Trigonal Co2In3MnS8 from first principles

Co2In3MnS8 was modelled from Mg2In3MnS8 (R-3m) by replacing Mg by Co.

We optimised the atoms and lattice with plane-wave r2SCAN in VASP, keeping the symmetry. We then ran PBEsol+SOC (VASP) on the result. For comparison we relaxed it with PBEsol (GPAW).

Computing times, on virtual CPUs of a shared Intel Xeon server
Method | k-points | One run
r2SCAN (VASP) | 5×5×5 | not given
PBEsol (GPAW) | 5×5×5 | 4.7 min on 8 CPUs
PBEsol+SOC (VASP) | 5×5×5 | not given
HSE06 (VASP) | 3×3×3 | not given
PBEsol+DMFT (w2dynamics) | 6×6×6 | not given
One run is the wall time to compute the 14-atom cell from scratch, at fixed geometry with those k-points, plus any analysis of its bands, orbitals and charges, which differs between methods. DMFT's k-points and times are for primitive cells, which can have fewer atoms, and one run covers its bands and all the iterations of its loop.

r2SCAN tends to overstate a metal's moments. The formation energy's elemental references include antiferromagnetic fcc Mn and the S8 molecule. Optical values are for the mean permittivity over polarisations, from direct transitions, broadened by 0.1 eV or more, and lack excitons, local fields and phonons. They have a k-mesh of their own (8×8×8), which can leave them a few per cent off. Free electrons have Gaussian fillings of 0.2 eV here, and an assumed damping of 0.1 eV. In tests on transparent crystals, the index at 589 nm was typically 11% too high in PBEsol and 6% too high in r2SCAN. In tests on known metals, the reflectance of orange or red light was typically 5 points off, but up to 30 in coloured ones such as copper and gold. Where d or f shells are partly filled, semilocal DFT can put their empty levels several eV too low, or make an insulator a metal, and the spectrum is then far off. In tests on known crystals, the index and extinction at 193 nm were typically 0.1 off, and at times 0.6. The spins were started parallel, and another order may lie lower.

The crystal is trigonal (R-3m). Its primitive cell in POSCAR format:
Co2In3MnS8
1.0
3.7083 2.141 5.9977
-3.7083 2.141 5.9977
0 -4.282 5.9977
Co S Mn In
2 8 1 3
Direct
0.3757 0.3757 0.3757
0.6243 0.6243 0.6243
0.2478 0.2478 0.2478
0.7522 0.7522 0.7522
0.2401 0.7598 0.2401
0.7599 0.2402 0.7599
0.2401 0.2401 0.7598
0.7599 0.7599 0.2402
0.7598 0.2401 0.2401
0.2402 0.7599 0.7599
0 0 0
0 0 0.5
0.5 0 0
0 0.5 0

Property | r2SCAN | PBEsol | PBEsol+SOC
Formation energy (eV/atom) | −0.682 | −0.432 | n/a
Spin moment per atom (μB) | 0.71 | 0.57 | 0.65
Volume per atom (Å³) | 20.41 | 18.89 | n/a
Reflectance at 589 nm (%) | 20.8 | 31.8 | n/a
Refractive index at 589 nm | 2.57 | 2.79 | n/a
Extinction coefficient at 193 nm | 1.72 | 1.76 | n/a

It has no band gap in r2SCAN, and the states at the Fermi level are mainly S p and Mn d. Dynamical mean-field theory (PBEsol+DMFT in w2dynamics; U = 7.3 eV and J = 0.88 eV on Co d; U = 6 eV and J = 0.76 eV on Mn d; a static U of 3 eV on S p) describes the paramagnet at 600 K. Such results depend on U and J, and some true Mott insulators stay metals. The paramagnet is a bad metal, in which d electrons of Co scatter too strongly to form quasiparticles, so it has no mass enhancement. It has unscreened d moments of up to 3.9 μB.

At 0 K, the machine-learned potential SevenNet-l3i5 finds no imaginary vibration at the zone centre.